Relaxed structures: Ir2Ga

In Ir2Ga, one Ir atom in 16 (next to 6 Ga and 7 Ir) was replaced by Co, Rh or Pd. All runs used one cell of 24 atoms, in which the atoms and the lattice relaxed.

Ir2Ga (P2/m), relaxed in r2SCAN+rVV10:
{"group": "P2/m", "cell": {"a": 4.604, "b": 2.797, "c": 6.561, "beta": 98.61}, "sites": [["Ga", "2n", 0.2253, 0.5, 0.3226], ["Ir", "1a", 0, 0, 0], ["Ir", "1e", 0.5, 0.5, 0], ["Ir", "2m", 0.2672, 0, 0.6546]]}

Ir2Ga (P2/m), relaxed in HSE06:
{"group": "P2/m", "cell": {"a": 4.598, "b": 2.795, "c": 6.578, "beta": 98.66}, "sites": [["Ga", "2n", 0.2231, 0.5, 0.3233], ["Ir", "1a", 0, 0, 0], ["Ir", "1e", 0.5, 0.5, 0], ["Ir", "2m", 0.2692, 0, 0.6558]]}

Co substituting for Ir (next to 6 Ga and 7 Ir) in Ir2Ga (P2/m), 1 in 16, relaxed in r2SCAN:
24
Lattice="4.614 5.5842 -0.0023 4.614 -5.5842 -0.0023 -3.6318 0 -6.4777" pbc="T T T"
Ir 1 -2.795 -6.468
Ir 1 2.795 -6.468
Ga 1.701 -4.224 -4.354
Ga 1.711 -1.408 -4.391
Ga 1.711 1.408 -4.391
Ga 1.701 4.224 -4.354
Ir 4.016 -2.793 -4.251
Ir 4.016 2.793 -4.251
Ir -0.624 0 -4.249
Ir 4.043 0 -4.221
Ir 1.548 0 -2.265
Ir 1.56 -2.835 -2.244
Co 6.169 0 -2.173
Ir 1.56 2.835 -2.244
Ga 3.869 -4.191 -2.1
Ga 3.908 -1.387 -2.088
Ga 3.908 1.387 -2.088
Ga 3.869 4.191 -2.1
Ir 2.316 -1.4 -0.022
Ir 6.928 -1.371 -0.032
Ir 0.014 0 -0.002
Ir 4.634 0 -0.019
Ir 2.316 1.4 -0.022
Ir 6.928 1.371 -0.032

Co substituting for Ir (next to 6 Ga and 7 Ir) in Ir2Ga (P2/m), 1 in 16, relaxed in PBEsol:
24
Lattice="4.6004 5.5636 -0.0085 4.6004 -5.5636 -0.0085 -3.6123 0 -6.4566" pbc="T T T"
Ir 1.004 -2.787 -6.454
Ir 1.004 2.787 -6.454
Ga 1.719 -1.403 -4.38
Ga 1.719 1.403 -4.38
Ga 1.71 -4.21 -4.341
Ir 4.019 -2.782 -4.251
Ir 4.019 2.782 -4.251
Ga 1.71 4.21 -4.341
Ir -0.597 0 -4.248
Ir 4.037 0 -4.225
Ir 1.542 0 -2.252
Ir 1.553 -2.818 -2.235
Co 6.147 0 -2.177
Ir 1.553 2.818 -2.235
Ga 3.847 -4.179 -2.103
Ga 3.896 -1.381 -2.09
Ga 3.896 1.381 -2.09
Ga 3.847 4.179 -2.103
Ir 2.309 -1.394 -0.024
Ir 6.905 -1.368 -0.039
Ir 0.013 0 0
Ir 4.62 0 -0.024
Ir 2.309 1.394 -0.024
Ir 6.905 1.368 -0.039

Co substituting for Ir (next to 6 Ga and 7 Ir) in Ir2Ga (P2/m), 1 in 16, relaxed in r2SCAN+rVV10:
24
Lattice="4.5983 5.5669 -0.003 4.5983 -5.5669 -0.003 -3.6185 0 -6.4599" pbc="T T T"
Ir 0.996 -2.787 -6.452
Ir 0.996 2.787 -6.452
Ga 1.706 -1.403 -4.38
Ga 1.706 1.403 -4.38
Ga 1.697 -4.211 -4.342
Ga 1.697 4.211 -4.342
Ir 4.004 -2.784 -4.239
Ir -0.618 0 -4.237
Ir 4.031 0 -4.211
Ir 4.004 2.784 -4.239
Ir 1.547 0 -2.259
Ir 1.557 -2.825 -2.238
Co 6.149 0 -2.171
Ir 1.557 2.825 -2.238
Ga 3.854 -4.179 -2.095
Ga 3.895 -1.382 -2.083
Ga 3.895 1.382 -2.083
Ga 3.854 4.179 -2.095
Ir 2.307 -1.395 -0.02
Ir 6.903 -1.368 -0.031
Ir 0.013 0 -0.004
Ir 4.616 0 -0.021
Ir 2.307 1.395 -0.02
Ir 6.903 1.368 -0.031

Co substituting for Ir (next to 6 Ga and 7 Ir) in Ir2Ga (P2/m), 1 in 16, relaxed in HSE06:
24
Lattice="4.5974 5.5601 -0.0039 4.5974 -5.5601 -0.0039 -3.6164 0 -6.4748" pbc="T T T"
Ir 1.001 -2.779 -6.472
Ir 1.001 2.779 -6.472
Ga 1.69 -4.197 -4.358
Ga 1.689 -1.398 -4.387
Ga 1.689 1.398 -4.387
Ga 1.69 4.197 -4.358
Ir 4 -2.776 -4.261
Ir 4 2.776 -4.261
Ir -0.641 0 -4.234
Ir 4.04 0 -4.233
Ir 1.564 0 -2.259
Ir 1.57 -2.823 -2.236
Co 6.119 0 -2.191
Ir 1.57 2.823 -2.236
Ga 3.867 -4.166 -2.1
Ga 3.901 -1.381 -2.092
Ga 3.901 1.381 -2.092
Ga 3.867 4.166 -2.1
Ir 2.31 -1.399 -0.019
Ir 6.907 -1.366 -0.018
Ir 0.016 0 -0.018
Ir 4.608 0 -0.016
Ir 2.31 1.399 -0.019
Ir 6.907 1.366 -0.018

Rh substituting for Ir (next to 6 Ga and 7 Ir) in Ir2Ga (P2/m), 1 in 16, relaxed in r2SCAN:
24
Lattice="4.6163 5.6068 0.0004 4.6163 -5.6068 0.0004 -3.6374 0 -6.5045" pbc="T T T"
Ir 0.985 -2.801 -6.503
Ir 3.29 -1.404 -6.498
Ir 3.29 1.404 -6.498
Ir 0.985 2.801 -6.503
Ga 1.699 -4.209 -4.402
Ga 1.7 -1.403 -4.403
Ga 1.7 1.403 -4.403
Ga 1.699 4.209 -4.402
Ir 4.025 -2.801 -4.26
Ir -0.601 0 -4.261
Ir 4.014 0 -4.255
Ir 4.025 2.801 -4.26
Rh 6.197 0 -2.262
Ir 1.571 -2.802 -2.247
Ir 1.564 0 -2.246
Ir 1.571 2.802 -2.247
Ga 3.881 -4.203 -2.097
Ga 3.903 -1.397 -2.096
Ga 3.903 1.397 -2.096
Ga 3.881 4.203 -2.097
Ir 2.311 -1.405 -0.003
Ir 4.625 0 -0.002
Ir 9.231 0 -0.001
Ir 2.311 1.405 -0.003

Rh substituting for Ir (next to 6 Ga and 7 Ir) in Ir2Ga (P2/m), 1 in 16, relaxed in PBEsol:
24
Lattice="4.6029 5.5864 -0.0047 4.6029 -5.5864 -0.0047 -3.6196 0 -6.4831" pbc="T T T"
Ir 3.286 -1.399 -6.484
Ir 3.286 1.399 -6.484
Ga 1.705 -4.195 -4.389
Ga 1.706 -1.399 -4.391
Ga 1.706 1.399 -4.391
Ga 1.705 4.195 -4.389
Ir 4.024 -2.791 -4.258
Ir -0.587 0 -4.254
Ir 4.014 0 -4.255
Ir 4.024 2.791 -4.258
Rh 6.176 0 -2.257
Ir 1.564 -2.792 -2.237
Ir 1.558 0 -2.236
Ir 1.564 2.792 -2.237
Ga 3.865 -4.188 -2.098
Ga 3.89 -1.391 -2.097
Ga 3.89 1.391 -2.097
Ga 3.865 4.188 -2.098
Ir 4.608 -2.791 -0.005
Ir 2.303 -1.399 -0.004
Ir -0.003 0 -0.003
Ir 4.611 0 -0.007
Ir 2.303 1.399 -0.004
Ir 4.608 2.791 -0.005

Rh substituting for Ir (next to 6 Ga and 7 Ir) in Ir2Ga (P2/m), 1 in 16, relaxed in r2SCAN+rVV10:
24
Lattice="4.6006 5.5894 -0.0002 4.6006 -5.5894 -0.0002 -3.6242 0 -6.4867" pbc="T T T"
Ir 3.278 -1.399 -6.479
Ir 3.278 1.399 -6.479
Ga 1.694 -4.197 -4.39
Ga 1.695 -1.399 -4.392
Ga 1.695 1.399 -4.392
Ga 1.694 4.197 -4.39
Ir 4.013 -2.793 -4.248
Ir -0.597 0 -4.248
Ir 4.003 0 -4.244
Ir 4.013 2.793 -4.248
Rh 6.178 0 -2.256
Ir 1.568 -2.794 -2.241
Ir 1.562 0 -2.241
Ir 1.568 2.794 -2.241
Ga 3.868 -4.19 -2.093
Ga 3.89 -1.392 -2.091
Ga 3.89 1.392 -2.091
Ga 3.868 4.19 -2.093
Ir 4.605 -2.793 -0.001
Ir 2.301 -1.4 -0.001
Ir -0.003 0 -0.004
Ir 4.608 0 -0.004
Ir 2.301 1.4 -0.001
Ir 4.605 2.793 -0.001

Rh substituting for Ir (next to 6 Ga and 7 Ir) in Ir2Ga (P2/m), 1 in 16, relaxed in HSE06:
24
Lattice="4.5941 5.5834 -0.0032 4.5941 -5.5834 -0.0032 -3.6149 0 -6.4998" pbc="T T T"
Ir 0.992 -2.79 -6.493
Ir -3.609 0 -6.49
Ir 0.995 0 -6.499
Ir 0.992 2.79 -6.493
Ga 1.684 -4.191 -4.395
Ga 1.684 -1.398 -4.397
Ga 1.684 1.398 -4.397
Ga 1.684 4.191 -4.395
Ir 3.992 -2.788 -4.272
Ir -0.606 0 -4.268
Ir 3.977 0 -4.267
Ir 3.992 2.788 -4.272
Rh 6.17 0 -2.268
Ir 1.567 -2.788 -2.241
Ir 1.56 0 -2.238
Ir 1.567 2.788 -2.241
Ga 3.875 -4.185 -2.103
Ga 3.9 -1.391 -2.101
Ga 3.9 1.391 -2.101
Ga 3.875 4.185 -2.103
Ir 2.307 -1.401 -0.012
Ir 6.9 -1.399 -0.006
Ir 2.307 1.401 -0.012
Ir 6.9 1.399 -0.006

Pd substituting for Ir (next to 6 Ga and 7 Ir) in Ir2Ga (P2/m), 1 in 16, relaxed in r2SCAN:
24
Lattice="4.6323 5.6065 0.0124 4.6323 -5.6065 0.0124 -3.6669 0 -6.5139" pbc="T T T"
Ir -1.352 -1.413 -6.503
Ir 3.287 -1.408 -6.458
Ir -1.352 1.413 -6.503
Ir 3.287 1.408 -6.458
Ga 1.685 -4.194 -4.421
Ga 1.687 -1.403 -4.397
Ga 1.687 1.403 -4.397
Ga 1.685 4.194 -4.421
Ir -0.629 0 -4.264
Ir 4.038 -2.8 -4.25
Ir 4.015 0 -4.228
Ir 4.038 2.8 -4.25
Ir 1.583 -2.812 -2.252
Pd 6.238 0 -2.264
Ir 1.583 2.812 -2.252
Ir 1.56 0 -2.248
Ga 3.917 -4.188 -2.08
Ga 3.877 -1.406 -2.08
Ga 3.877 1.406 -2.08
Ga 3.917 4.188 -2.08
Ir 4.64 -2.794 0.002
Ir 4.64 0 0.008
Ir 9.257 0 0.018
Ir 4.64 2.794 0.002

Pd substituting for Ir (next to 6 Ga and 7 Ir) in Ir2Ga (P2/m), 1 in 16, relaxed in PBEsol:
24
Lattice="4.6173 5.5862 0.0056 4.6173 -5.5862 0.0056 -3.6454 0 -6.4918" pbc="T T T"
Ir -1.339 -1.405 -6.485
Ir -1.339 1.405 -6.485
Ir 3.284 -1.402 -6.447
Ir 3.284 1.402 -6.447
Ga 1.693 -4.18 -4.408
Ga 1.694 -1.399 -4.386
Ga 1.694 1.399 -4.386
Ga 1.693 4.18 -4.408
Ir 4.036 -2.791 -4.25
Ir -0.614 0 -4.257
Ir 4.036 2.791 -4.25
Ir 4.019 0 -4.231
Pd 6.21 0 -2.259
Ir 1.575 -2.802 -2.241
Ir 1.556 0 -2.239
Ir 1.575 2.802 -2.241
Ga 3.897 -4.175 -2.083
Ga 3.867 -1.4 -2.084
Ga 3.867 1.4 -2.084
Ga 3.897 4.175 -2.083
Ir 4.623 -2.784 -0.006
Ir 4.624 0 0.003
Ir 9.227 0 0.002
Ir 4.623 2.784 -0.006

Pd substituting for Ir (next to 6 Ga and 7 Ir) in Ir2Ga (P2/m), 1 in 16, relaxed in r2SCAN+rVV10:
24
Lattice="4.6165 5.5886 0.0114 4.6165 -5.5886 0.0114 -3.653 0 -6.4957" pbc="T T T"
Ir -1.346 -1.407 -6.487
Ir -1.346 1.407 -6.487
Ir 3.277 -1.402 -6.443
Ir 3.277 1.402 -6.443
Ga 1.681 -4.181 -4.408
Ga 1.682 -1.399 -4.386
Ga 1.682 1.399 -4.386
Ga 1.681 4.181 -4.408
Ir -0.626 0 -4.252
Ir 4.023 -2.792 -4.239
Ir 4.003 0 -4.218
Ir 4.023 2.792 -4.239
Pd 6.214 0 -2.259
Ir 1.577 -2.803 -2.246
Ir 1.555 0 -2.243
Ir 1.577 2.803 -2.246
Ga 3.902 -4.175 -2.075
Ga 3.866 -1.402 -2.076
Ga 3.866 1.402 -2.076
Ga 3.902 4.175 -2.075
Ir 4.624 -2.785 0.002
Ir 4.625 0 0.007
Ir 9.227 0 0.017
Ir 4.624 2.785 0.002

Pd substituting for Ir (next to 6 Ga and 7 Ir) in Ir2Ga (P2/m), 1 in 16, relaxed in HSE06:
24
Lattice="4.6137 5.5843 0.0105 4.6137 -5.5843 0.0105 -3.6495 0 -6.5096" pbc="T T T"
Ir -1.339 -1.412 -6.503
Ir 3.28 -1.403 -6.458
Ir 5.576 0 -6.486
Ir -1.339 1.412 -6.503
Ir 3.28 1.403 -6.458
Ga 1.674 -4.175 -4.417
Ga 1.672 -1.398 -4.391
Ga 1.672 1.398 -4.391
Ga 1.674 4.175 -4.417
Ir 4.013 -2.787 -4.258
Ir -0.628 0 -4.269
Ir 4.013 2.787 -4.258
Ir 3.982 0 -4.239
Pd 6.216 0 -2.268
Ir 1.58 -2.796 -2.247
Ir 1.557 0 -2.238
Ir 1.58 2.796 -2.247
Ga 3.909 -4.171 -2.083
Ga 3.872 -1.402 -2.084
Ga 3.872 1.402 -2.084
Ga 3.909 4.171 -2.083
Ir 4.625 -2.784 0.005
Ir 4.627 0 0.009
Ir 4.625 2.784 0.005
